Crystal record: Ta6BSi2 (P-62m)

This crystal was built from Ti6BSi2 (P-62m) by replacing Ti by Ta.

Structure relaxed by PBE in a DFT program. Relaxed separately: the machine-learned potential SevenNet-l3i5 and r2SCAN.

Computing times, on virtual CPUs of a shared Intel Xeon (Granite Rapids) server
Method | k-points | One run
PBE | 6×6×10 | 77 s on 1 CPU
r2SCAN | 6×6×10 | 48 s on 1 CPU
SevenNet-l3i5 | n/a | under 1 s on 1 CPU
One run is the wall time to compute the 9-atom cell from scratch, at fixed geometry with those k-points, plus any analysis of its bands, orbitals and charges, which differs between methods.

The density of states is a broadened average over interpolated bands, and can be 20% or more from the value at the Fermi level itself.

data_Ta6BSi2
_symmetry_space_group_name_H-M 'P-62m'
_symmetry_Int_Tables_number 189
_cell_length_a 6.935
_cell_length_b 6.935
_cell_length_c 3.363
_cell_angle_alpha 90
_cell_angle_beta 90
_cell_angle_gamma 120
loop_
_atom_site_label
_atom_site_fract_x
_atom_site_fract_y
_atom_site_fract_z
B1 0 0 0
Si1 0.3333 0.6667 0.5
Ta1 0 0.2448 0.5
Ta2 0 0.6108 0

At 0 K, PBE finds a vibration that is very soft or unstable.

Property | PBE | SevenNet-l3i5 | r2SCAN
Formation energy (eV/atom) | −0.447 | −0.579 | −0.485
Volume per atom (Å³) | 15.56 | 15.71 | 15.35
Bulk modulus (GPa) | n/a | 213 | n/a
Density of states at E_F (states/eV per atom) | 0.98 | n/a | 0.89

It has no band gap in PBE, and the states at the Fermi level are mainly Ta d.